Crystal record: CaLaN (P4/nmm)

This crystal was derived from BaLaO (P4/nmm) by replacing O by N, then replacing Ba by Ca.

The geometry is from r2SCAN (VASP, 520 eV cutoff) under symmetry constraints. Values from PBEsol (VASP), the machine-learned potential SevenNet-0 and SG4 (VASP) follow a separate relaxation.

Computing times, on virtual CPUs of a shared Intel Xeon server
Method | k-points | One run
r2SCAN (VASP) | 9×9×5 | 3.7 min on 2 CPUs
PBEsol (VASP) | 9×9×5 | 2.7 min on 1 CPU
SG4 (VASP) | 9×9×5 | 2.8 min on 1 CPU
SCAN (VASP) | 9×9×5 | 13 min on 1 CPU
HSE06 (VASP) | 5×5×3 | 4.4 min on 12 CPUs
SevenNet-0 | n/a | under 1 s on 1 CPU
One run is the wall time to compute the 6-atom cell from scratch, at fixed geometry with those k-points, plus any analysis of its bands, orbitals and charges, which differs between methods.

A machine-learned potential finds that this structure, once disturbed, distorts and gains at least 147 meV per atom. SG4 is a GGA for solids, built on the semiclassical atom's expansion to fourth order.

The crystal is tetragonal (P4/nmm). Its primitive cell in extended XYZ format, in Å:
6
Lattice="4.5384 0 0 0 4.5384 0 0 0 8.0125" pbc="T T T"
N 0 0 0
N 2.269 2.269 0
Ca 2.269 0 2.879
Ca 0 2.269 5.134
La 2.269 0 7.124
La 0 2.269 0.888

Formation energy (eV/atom): r2SCAN gives −0.834, PBEsol gives −0.763, SevenNet-0 gives −0.738, SG4 gives −0.697
Volume per atom (Å³): r2SCAN gives 27.51, PBEsol gives 26.00, SevenNet-0 gives 30.70, SG4 gives 26.31
Highest TO phonon at Γ (cm⁻¹): SevenNet-0 gives 355, SG4 gives 400

It has no band gap in r2SCAN.

At 0 K, SG4 finds it unstable against strain, though local-orbital optB88-vdW in the program SIESTA finds no imaginary vibration at the zone centre.